Relaxed structures: KNbO3

In KNbO3, a fraction x of the K atoms was replaced by Rb. Every composition used one cell of 15 atoms with 3 of these sites, and the atoms and the lattice relaxed.

KNbO3 (R3m), relaxed in vdW-DF2 (SIESTA):
{"group": "R3m", "cell": {"a": 5.82, "c": 7.166}, "sites": [["K", "3a", 0, 0, 0.9988], ["Nb", "3a", 0, 0, 0.4866], ["O", "9b", 0.0028, 0.5014, 0.0182]]}

RbK2Nb3O9 (P3m1), relaxed in r2SCAN (VASP):
{"group": "P3m1", "cell": {"a": 5.713, "c": 7.025}, "sites": [["K", "1b", "1/3", "2/3", 0.3334], ["K", "1c", "2/3", "1/3", 0.6667], ["Nb", "1a", 0, 0, 0.5129], ["Nb", "1b", "1/3", "2/3", 0.8459], ["Nb", "1c", "2/3", "1/3", 0.1811], ["O", "3d", 0.0039, 0.5019, 0.9822], ["O", "3d", 0.1654, 0.3308, 0.6474], ["O", "3d", 0.3386, 0.1693, 0.3179], ["Rb", "1a", 0, 0, 0.9972]]}

RbK2Nb3O9 (P3m1), relaxed in vdW-DF2 (SIESTA):
{"group": "P3m1", "cell": {"a": 5.858, "c": 7.215}, "sites": [["K", "1b", "1/3", "2/3", 0.3359], ["K", "1c", "2/3", "1/3", 0.6692], ["Nb", "1a", 0, 0, 0.5147], ["Nb", "1b", "1/3", "2/3", 0.8478], ["Nb", "1c", "2/3", "1/3", 0.1832], ["O", "3d", 0.0046, 0.5023, 0.9807], ["O", "3d", 0.165, 0.3299, 0.6461], ["O", "3d", 0.3393, 0.1696, 0.3166], ["Rb", "1a", 0, 0, 0.9986]]}

KRb2Nb3O9 (P3m1), relaxed in r2SCAN (VASP):
{"group": "P3m1", "cell": {"a": 5.746, "c": 7.069}, "sites": [["K", "1a", 0, 0, 0.0011], ["Nb", "1a", 0, 0, 0.5155], ["Nb", "1b", "1/3", "2/3", 0.8491], ["Nb", "1c", "2/3", "1/3", 0.1804], ["O", "3d", 0.0056, 0.5028, 0.9823], ["O", "3d", 0.1632, 0.3264, 0.6504], ["O", "3d", 0.3377, 0.1688, 0.3132], ["Rb", "1b", "1/3", "2/3", 0.3317], ["Rb", "1c", "2/3", "1/3", 0.6641]]}

RbNbO3 (R3m), relaxed in r2SCAN (VASP):
{"group": "R3m", "cell": {"a": 5.779, "c": 7.116}, "sites": [["Nb", "3a", 0, 0, 0.4833], ["O", "9b", 0.0076, 0.5038, 0.0185], ["Rb", "3a", 0, 0, 0.0013]]}
